Relaxed structures: PbSnS2

In PbSnS2, one Sn atom in 7 was replaced by Al, In or Sb. All runs used one cell of 28 atoms, in which the atoms and the lattice relaxed.

PbSnS2 (R-3m), relaxed in r2SCAN+rVV10 (our DFT code):
{"group": "R-3m", "cell": {"a": 4.146, "c": 20.305}, "sites": [["Pb", "3a", 0, 0, 0], ["S", "6c", 0, 0, 0.2471], ["Sn", "3b", 0, 0, 0.5]]}

PbSnS2 (R-3m), relaxed in HSE06 (our DFT code):
{"group": "R-3m", "cell": {"a": 4.167, "c": 20.42}, "sites": [["Pb", "3b", 0, 0, 0.5], ["S", "6c", 0, 0, 0.2526], ["Sn", "3a", 0, 0, 0]]}

PbSnS2 (R-3m), relaxed in optB88-vdW (CP2K):
{"group": "R-3m", "cell": {"a": 4.232, "c": 20.73}, "sites": [["Pb", "3b", 0, 0, 0.5], ["S", "6c", 0, 0, 0.2521], ["Sn", "3a", 0, 0, 0]]}

Al substituting for Sn in PbSnS2 (R-3m), 1 in 7, relaxed in r2SCAN (our DFT code):
{"group": "R-3", "cell": {"a": 11.024, "c": 20.198}, "sites": [["Al", "3a", 0, 0, 0], ["Pb", "3b", 0, 0, 0.5], ["Pb", "18f", 0.0288, 0.2287, 0.1633], ["S", "6c", 0, 0, 0.2385], ["S", "18f", 0.0014, 0.1848, 0.9293], ["S", "18f", 0.0748, 0.2445, 0.4124], ["Sn", "18f", 0.0467, 0.2375, 0.6667]]}

Al substituting for Sn in PbSnS2 (R-3m), 1 in 7, relaxed in PBEsol (our DFT code):
{"group": "R-3", "cell": {"a": 10.794, "c": 20.133}, "sites": [["Al", "3a", 0, 0, 0], ["Pb", "3b", 0, 0, 0.5], ["Pb", "18f", 0.0408, 0.2349, 0.1636], ["S", "6c", 0, 0, 0.2486], ["S", "18f", 0.0255, 0.1995, 0.9287], ["S", "18f", 0.0582, 0.2421, 0.4132], ["Sn", "18f", 0.0499, 0.2375, 0.6675]]}

Al substituting for Sn in PbSnS2 (R-3m), 1 in 7, relaxed in r2SCAN+rVV10 (our DFT code):
{"group": "R-3", "cell": {"a": 10.945, "c": 20.044}, "sites": [["Al", "3b", 0, 0, 0.5], ["Pb", "3a", 0, 0, 0], ["Pb", "18f", 0.0286, 0.7977, 0.6638], ["S", "6c", 0, 0, 0.2603], ["S", "18f", 0.0027, 0.8165, 0.4289], ["S", "18f", 0.0728, 0.8291, 0.9122], ["Sn", "18f", 0.0499, 0.8124, 0.1672]]}

Al substituting for Sn in PbSnS2 (R-3m), 1 in 7, relaxed in HSE06 (our DFT code):
{"group": "R-3", "cell": {"a": 11.016, "c": 20.143}, "sites": [["Al", "3a", 0, 0, 0], ["Pb", "3b", 0, 0, 0.5], ["Pb", "18f", 0.0338, 0.2288, 0.1624], ["S", "6c", 0, 0, 0.2412], ["S", "18f", 0.0104, 0.1893, 0.9291], ["S", "18f", 0.0695, 0.2433, 0.4124], ["Sn", "18f", 0.0453, 0.2371, 0.6666]]}

Al substituting for Sn in PbSnS2 (R-3m), 1 in 7, relaxed in optB88-vdW (CP2K):
{"group": "R-3", "cell": {"a": 11.142, "c": 20.551}, "sites": [["Al", "3b", 0, 0, 0.5], ["Pb", "3a", 0, 0, 0], ["Pb", "18f", 0.0403, 0.8082, 0.6629], ["S", "6c", 0, 0, 0.2544], ["S", "18f", 0.019, 0.8265, 0.4295], ["S", "18f", 0.0629, 0.8192, 0.9139], ["Sn", "18f", 0.047, 0.8097, 0.1666]]}

In substituting for Sn in PbSnS2 (R-3m), 1 in 7, relaxed in r2SCAN (our DFT code):
{"group": "R-3", "cell": {"a": 11.005, "c": 20.366}, "sites": [["In", "3b", 0, 0, 0.5], ["Pb", "3a", 0, 0, 0], ["Pb", "18f", 0.0459, 0.8087, 0.6665], ["S", "6c", 0, 0, 0.2474], ["S", "18f", 0.0451, 0.8128, 0.4205], ["S", "18f", 0.0477, 0.8096, 0.9137], ["Sn", "18f", 0.0491, 0.8102, 0.1664]]}

In substituting for Sn in PbSnS2 (R-3m), 1 in 7, relaxed in PBEsol (our DFT code):
{"group": "R-3", "cell": {"a": 10.886, "c": 20.077}, "sites": [["In", "3a", 0, 0, 0], ["Pb", "3b", 0, 0, 0.5], ["Pb", "18f", 0.0458, 0.2374, 0.1665], ["S", "6c", 0, 0, 0.2527], ["S", "18f", 0.0442, 0.2308, 0.9207], ["S", "18f", 0.0484, 0.2384, 0.4136], ["Sn", "18f", 0.0489, 0.2388, 0.6666]]}

In substituting for Sn in PbSnS2 (R-3m), 1 in 7, relaxed in r2SCAN+rVV10 (our DFT code):
{"group": "R-3", "cell": {"a": 10.955, "c": 20.19}, "sites": [["In", "3a", 0, 0, 0], ["Pb", "3b", 0, 0, 0.5], ["Pb", "18f", 0.0456, 0.2371, 0.1665], ["S", "6c", 0, 0, 0.2521], ["S", "18f", 0.0432, 0.2295, 0.9209], ["S", "18f", 0.0488, 0.2385, 0.4135], ["Sn", "18f", 0.0488, 0.239, 0.6665]]}

In substituting for Sn in PbSnS2 (R-3m), 1 in 7, relaxed in optB88-vdW (CP2K):
{"group": "R-3", "cell": {"a": 11.171, "c": 20.671}, "sites": [["In", "3b", 0, 0, 0.5], ["Pb", "3a", 0, 0, 0], ["Pb", "18f", 0.0461, 0.8086, 0.6667], ["S", "6c", 0, 0, 0.2479], ["S", "18f", 0.0459, 0.8126, 0.4198], ["S", "18f", 0.0477, 0.8092, 0.9146], ["Sn", "18f", 0.049, 0.8099, 0.1666]]}

Sb substituting for Sn in PbSnS2 (R-3m), 1 in 7, relaxed in r2SCAN (our DFT code):
{"group": "R-3", "cell": {"a": 10.995, "c": 20.535}, "sites": [["Pb", "3b", 0, 0, 0.5], ["Pb", "18f", 0.0464, 0.2376, 0.1662], ["S", "6c", 0, 0, 0.2511], ["S", "18f", 0.0386, 0.2247, 0.9208], ["S", "18f", 0.0517, 0.2378, 0.4126], ["Sb", "3a", 0, 0, 0], ["Sn", "18f", 0.045, 0.2352, 0.666]]}

Sb substituting for Sn in PbSnS2 (R-3m), 1 in 7, relaxed in PBEsol (our DFT code):
{"group": "R-3", "cell": {"a": 10.855, "c": 20.288}, "sites": [["Pb", "3b", 0, 0, 0.5], ["Pb", "18f", 0.0472, 0.239, 0.1667], ["S", "6c", 0, 0, 0.2521], ["S", "18f", 0.0421, 0.2278, 0.9211], ["S", "18f", 0.0495, 0.2382, 0.4132], ["Sb", "3a", 0, 0, 0], ["Sn", "18f", 0.0467, 0.2362, 0.6667]]}

Sb substituting for Sn in PbSnS2 (R-3m), 1 in 7, relaxed in r2SCAN+rVV10 (our DFT code):
{"group": "R-3", "cell": {"a": 10.927, "c": 20.433}, "sites": [["Pb", "3a", 0, 0, 0], ["Pb", "18f", 0.0463, 0.808, 0.6666], ["S", "6c", 0, 0, 0.2488], ["S", "18f", 0.0395, 0.8136, 0.4209], ["S", "18f", 0.0512, 0.8132, 0.9128], ["Sb", "3b", 0, 0, 0.5], ["Sn", "18f", 0.0459, 0.81, 0.1663]]}

Sb substituting for Sn in PbSnS2 (R-3m), 1 in 7, relaxed in HSE06 (our DFT code):
{"group": "R-3", "cell": {"a": 10.965, "c": 20.586}, "sites": [["Pb", "3a", 0, 0, 0], ["Pb", "18f", 0.0461, 0.8092, 0.6661], ["S", "6c", 0, 0, 0.2495], ["S", "18f", 0.038, 0.8146, 0.4209], ["S", "18f", 0.0527, 0.8148, 0.9126], ["Sb", "3b", 0, 0, 0.5], ["Sn", "18f", 0.0449, 0.8095, 0.166]]}

Sb substituting for Sn in PbSnS2 (R-3m), 1 in 7, relaxed in optB88-vdW (CP2K):
{"group": "R-3", "cell": {"a": 11.164, "c": 20.831}, "sites": [["Pb", "3b", 0, 0, 0.5], ["Pb", "18f", 0.0477, 0.2379, 0.1664], ["S", "6c", 0, 0, 0.2508], ["S", "18f", 0.0407, 0.2264, 0.9203], ["S", "18f", 0.0505, 0.2382, 0.4138], ["Sb", "3a", 0, 0, 0], ["Sn", "18f", 0.0457, 0.2363, 0.6662]]}
